Relaxed structures: MgCrO4

The amount of Nb in MgCrO4 was varied, by putting it in place of one Cr atom in cells of 36 and 24 atoms. In each cell the atoms and the lattice relaxed.

Nb substituting for Cr in MgCrO4 (Cmcm), 16.7% Nb, spin-polarized, relaxed in PBEsol (VASP):
{"group": "C2", "cell": {"a": 13.886, "b": 8.396, "c": 8.433, "beta": 115.65}, "sites": [["Cr", "2b", 0, 0.4419, 0.5], ["Cr", "4c", 0.1662, 0.7241, 0.3322], ["Cr", "4c", 0.1666, 0.9422, 0.8343], ["Mg", "4c", 0.0849, 0.5872, 0.9153], ["Mg", "4c", 0.0854, 0.0802, 0.4211], ["Mg", "4c", 0.2485, 0.5806, 0.7451], ["Nb", "2a", 0, 0.2257, 0], ["O", "4c", 0.0678, 0.329, 0.4297], ["O", "4c", 0.0776, 0.3516, 0.9232], ["O", "4c", 0.0811, 0.6143, 0.1621], ["O", "4c", 0.0818, 0.0534, 0.665], ["O", "4c", 0.0843, 0.5573, 0.6649], ["O", "4c", 0.0931, 0.1022, 0.1874], ["O", "4c", 0.0976, 0.8306, 0.903], ["O", "4c", 0.0993, 0.8345, 0.406], ["O", "4c", 0.2361, 0.8295, 0.7672], ["O", "4c", 0.2373, 0.835, 0.2673], ["O", "4c", 0.2476, 0.0587, 0.0007], ["O", "4c", 0.2481, 0.6056, 0.495]]}

Nb substituting for Cr in MgCrO4 (Cmcm), 25% Nb, spin-polarized, relaxed in PBEsol (VASP):
{"group": "Imm2", "cell": {"a": 5.552, "b": 12.753, "c": 8.453}, "sites": [["Cr", "2a", 0, 0, 0.3621], ["Cr", "4d", 0, 0.2511, 0.6421], ["Mg", "4d", 0, 0.1258, 0.0089], ["Mg", "4d", 0, 0.3736, 0.994], ["Nb", "2b", 0, 0.5, 0.3526], ["O", "4c", 0.2246, 0, 0.9809], ["O", "4c", 0.247, 0.5, 0.9726], ["O", "4d", 0, 0.1035, 0.2522], ["O", "4d", 0, 0.1495, 0.7564], ["O", "4d", 0, 0.3551, 0.7519], ["O", "4d", 0, 0.3855, 0.2277], ["O", "8e", 0.2491, 0.2514, 0.5279]]}
